Relaxed structures: Zr2Pt9Sn

In Zr2Pt9Sn, one Pt atom in 18 (site 2 of 4) was replaced by Co, Ni or Cu. All runs used one cell of 24 atoms, in which the atoms and the lattice relaxed.

Zr2Pt9Sn (P4/mmm), relaxed in r2SCAN:
{"group": "P4/mmm", "cell": {"a": 4.02, "c": 12.099}, "sites": [["Pt", "1c", 0.5, 0.5, 0], ["Pt", "2e", 0, 0.5, 0.5], ["Pt", "2h", 0.5, 0.5, 0.334], ["Pt", "4i", 0, 0.5, 0.1703], ["Sn", "1a", 0, 0, 0], ["Zr", "2g", 0, 0, 0.3335]]}

Zr2Pt9Sn (P4/mmm), relaxed in PBEsol:
{"group": "P4/mmm", "cell": {"a": 3.996, "c": 12.03}, "sites": [["Pt", "1c", 0.5, 0.5, 0], ["Pt", "2e", 0, 0.5, 0.5], ["Pt", "2h", 0.5, 0.5, 0.3341], ["Pt", "4i", 0, 0.5, 0.1706], ["Sn", "1a", 0, 0, 0], ["Zr", "2g", 0, 0, 0.3337]]}

Zr2Pt9Sn (P4/mmm), relaxed in HSE06:
{"group": "P4/mmm", "cell": {"a": 4.008, "c": 12.059}, "sites": [["Pt", "1c", 0.5, 0.5, 0], ["Pt", "2e", 0, 0.5, 0.5], ["Pt", "2h", 0.5, 0.5, 0.334], ["Pt", "4i", 0, 0.5, 0.1703], ["Sn", "1a", 0, 0, 0], ["Zr", "2g", 0, 0, 0.3336]]}

Co substituting for Pt (site 2 of 4) in Zr2Pt9Sn (P4/mmm), 1 in 18, spin-polarized, relaxed in r2SCAN:
{"group": "Fmmm", "cell": {"a": 8.013, "b": 8.018, "c": 24.129}, "sites": [["Co", "4b", 0, 0, 0.5], ["Pt", "4a", 0, 0, 0], ["Pt", "8d", 0.25, 0, 0.25], ["Pt", "8e", 0.25, 0.25, 0], ["Pt", "8i", 0, 0, 0.1642], ["Pt", "8i", 0, 0, 0.3356], ["Pt", "16j", 0.25, 0.25, 0.1643], ["Pt", "16n", 0.2456, 0, 0.4182], ["Sn", "8c", 0, 0.25, 0.25], ["Zr", "16m", 0, 0.2483, 0.4178]]}

Co substituting for Pt (site 2 of 4) in Zr2Pt9Sn (P4/mmm), 1 in 18, spin-polarized, relaxed in PBEsol:
{"group": "Fmmm", "cell": {"a": 7.95, "b": 7.986, "c": 23.93}, "sites": [["Co", "4b", 0, 0, 0.5], ["Pt", "4a", 0, 0, 0], ["Pt", "8c", 0, 0.25, 0.25], ["Pt", "8e", 0.25, 0.25, 0], ["Pt", "8i", 0, 0, 0.1636], ["Pt", "8i", 0, 0, 0.3354], ["Pt", "16j", 0.25, 0.25, 0.1641], ["Pt", "16m", 0, 0.2468, 0.4185], ["Sn", "8d", 0.25, 0, 0.25], ["Zr", "16n", 0.2451, 0, 0.4187]]}

Ni substituting for Pt (site 2 of 4) in Zr2Pt9Sn (P4/mmm), 1 in 18, relaxed in r2SCAN:
{"group": "Fmmm", "cell": {"a": 8.008, "b": 8.011, "c": 24.132}, "sites": [["Ni", "4b", 0, 0, 0.5], ["Pt", "4a", 0, 0, 0], ["Pt", "8d", 0.25, 0, 0.25], ["Pt", "8e", 0.25, 0.25, 0], ["Pt", "8i", 0, 0, 0.1638], ["Pt", "8i", 0, 0, 0.3353], ["Pt", "16j", 0.25, 0.25, 0.1642], ["Pt", "16n", 0.2457, 0, 0.4184], ["Sn", "8c", 0, 0.25, 0.25], ["Zr", "16m", 0, 0.2474, 0.4179]]}

Ni substituting for Pt (site 2 of 4) in Zr2Pt9Sn (P4/mmm), 1 in 18, relaxed in PBEsol:
{"group": "Fmmm", "cell": {"a": 7.961, "b": 7.966, "c": 23.988}, "sites": [["Ni", "4b", 0, 0, 0.5], ["Pt", "4a", 0, 0, 0], ["Pt", "8c", 0, 0.25, 0.25], ["Pt", "8e", 0.25, 0.25, 0], ["Pt", "8i", 0, 0, 0.1638], ["Pt", "8i", 0, 0, 0.3356], ["Pt", "16j", 0.25, 0.25, 0.164], ["Pt", "16m", 0, 0.2464, 0.4184], ["Sn", "8d", 0.25, 0, 0.25], ["Zr", "16n", 0.2472, 0, 0.418]]}

Cu substituting for Pt (site 2 of 4) in Zr2Pt9Sn (P4/mmm), 1 in 18, relaxed in r2SCAN:
{"group": "Fmmm", "cell": {"a": 7.978, "b": 8.052, "c": 24.22}, "sites": [["Cu", "4b", 0, 0, 0.5], ["Pt", "4a", 0, 0, 0], ["Pt", "8d", 0.25, 0, 0.25], ["Pt", "8e", 0.25, 0.25, 0], ["Pt", "8i", 0, 0, 0.1642], ["Pt", "8i", 0, 0, 0.336], ["Pt", "16j", 0.25, 0.25, 0.1641], ["Pt", "16n", 0.244, 0, 0.4183], ["Sn", "8c", 0, 0.25, 0.25], ["Zr", "16m", 0, 0.2473, 0.0838]]}

Cu substituting for Pt (site 2 of 4) in Zr2Pt9Sn (P4/mmm), 1 in 18, relaxed in PBEsol:
{"group": "Fmmm", "cell": {"a": 7.936, "b": 8.002, "c": 24.069}, "sites": [["Cu", "4b", 0, 0, 0.5], ["Pt", "4a", 0, 0, 0], ["Pt", "8d", 0.25, 0, 0.25], ["Pt", "8e", 0.25, 0.25, 0], ["Pt", "8i", 0, 0, 0.1641], ["Pt", "8i", 0, 0, 0.3361], ["Pt", "16j", 0.25, 0.25, 0.164], ["Pt", "16n", 0.2448, 0, 0.4183], ["Sn", "8c", 0, 0.25, 0.25], ["Zr", "16m", 0, 0.2478, 0.0836]]}

Cu substituting for Pt (site 2 of 4) in Zr2Pt9Sn (P4/mmm), 1 in 18, relaxed in HSE06:
{"group": "Fmmm", "cell": {"a": 7.954, "b": 8.032, "c": 24.161}, "sites": [["Cu", "4b", 0, 0, 0.5], ["Pt", "4a", 0, 0, 0], ["Pt", "8d", 0.25, 0, 0.25], ["Pt", "8e", 0.25, 0.25, 0], ["Pt", "8i", 0, 0, 0.1643], ["Pt", "8i", 0, 0, 0.3361], ["Pt", "16j", 0.25, 0.25, 0.1641], ["Pt", "16n", 0.2445, 0, 0.4182], ["Sn", "8c", 0, 0.25, 0.25], ["Zr", "16m", 0, 0.2467, 0.0841]]}
